Relaxed structures: MoMnFeZn

Biaxial strain was applied to MoMnFeZn in the (001) plane. Positive strain is tensile. The atoms and the rest of the lattice relaxed, so that the only stress is the imposed one.

MoMnFeZn (F-43m), spin-polarized, relaxed in LDA (GPAW):
{"group": "F-43m", "cell": {"a": 5.732}, "sites": [["Fe", "4d", 0.25, 0.25, 0.75], ["Mn", "4c", 0.25, 0.25, 0.25], ["Mo", "4a", 0, 0, 0], ["Zn", "4b", 0, 0, 0.5]]}

MoMnFeZn (F-43m), spin-polarized, relaxed in MS2 (GPAW) (doubtful):
{"group": "F-43m", "cell": {"a": 5.975}, "sites": [["Fe", "4d", 0.25, 0.25, 0.75], ["Mn", "4c", 0.25, 0.25, 0.25], ["Mo", "4a", 0, 0, 0], ["Zn", "4b", 0, 0, 0.5]]}

MoMnFeZn (F-43m), -1.5% biaxial strain in the (001) plane, spin-polarized, relaxed in PBEsol (VASP):
{"group": "I-4m2", "cell": {"a": 4.032, "c": 5.908}, "sites": [["Fe", "2c", 0, 0.5, 0.25], ["Mn", "2d", 0, 0.5, 0.75], ["Mo", "2a", 0, 0, 0], ["Zn", "2b", 0, 0, 0.5]]}

MoMnFeZn (F-43m), -1.5% biaxial strain in the (001) plane, spin-polarized, relaxed in MS2 (GPAW) (doubtful):
{"group": "I-4m2", "cell": {"a": 4.161, "c": 6.151}, "sites": [["Fe", "2c", 0, 0.5, 0.25], ["Mn", "2d", 0, 0.5, 0.75], ["Mo", "2a", 0, 0, 0], ["Zn", "2b", 0, 0, 0.5]]}

MoMnFeZn (F-43m), -3% biaxial strain in the (001) plane, spin-polarized, relaxed in PBEsol (VASP):
{"group": "I-4m2", "cell": {"a": 3.971, "c": 6.046}, "sites": [["Fe", "2c", 0, 0.5, 0.25], ["Mn", "2d", 0, 0.5, 0.75], ["Mo", "2a", 0, 0, 0], ["Zn", "2b", 0, 0, 0.5]]}

MoMnFeZn (F-43m), -3% biaxial strain in the (001) plane, spin-polarized, relaxed in MS2 (GPAW) (doubtful):
{"group": "I-4m2", "cell": {"a": 4.098, "c": 6.338}, "sites": [["Fe", "2c", 0, 0.5, 0.25], ["Mn", "2d", 0, 0.5, 0.75], ["Mo", "2a", 0, 0, 0], ["Zn", "2b", 0, 0, 0.5]]}

MoMnFeZn (F-43m), -4.5% biaxial strain in the (001) plane, spin-polarized, relaxed in PBEsol (VASP):
{"group": "I-4m2", "cell": {"a": 3.909, "c": 6.444}, "sites": [["Fe", "2c", 0, 0.5, 0.25], ["Mn", "2d", 0, 0.5, 0.75], ["Mo", "2a", 0, 0, 0], ["Zn", "2b", 0, 0, 0.5]]}

MoMnFeZn (F-43m), -4.5% biaxial strain in the (001) plane, spin-polarized, relaxed in LDA (GPAW) (doubtful):
{"group": "I-4m2", "cell": {"a": 3.87, "c": 6.172}, "sites": [["Fe", "2c", 0, 0.5, 0.25], ["Mn", "2d", 0, 0.5, 0.75], ["Mo", "2a", 0, 0, 0], ["Zn", "2b", 0, 0, 0.5]]}

MoMnFeZn (F-43m), -4.5% biaxial strain in the (001) plane, other dimensions held, spin-polarized, relaxed in PBEsol (VASP):
{"group": "I-4m2", "cell": {"a": 3.909, "c": 5.789}, "sites": [["Fe", "2c", 0, 0.5, 0.25], ["Mn", "2d", 0, 0.5, 0.75], ["Mo", "2a", 0, 0, 0], ["Zn", "2b", 0, 0, 0.5]]}
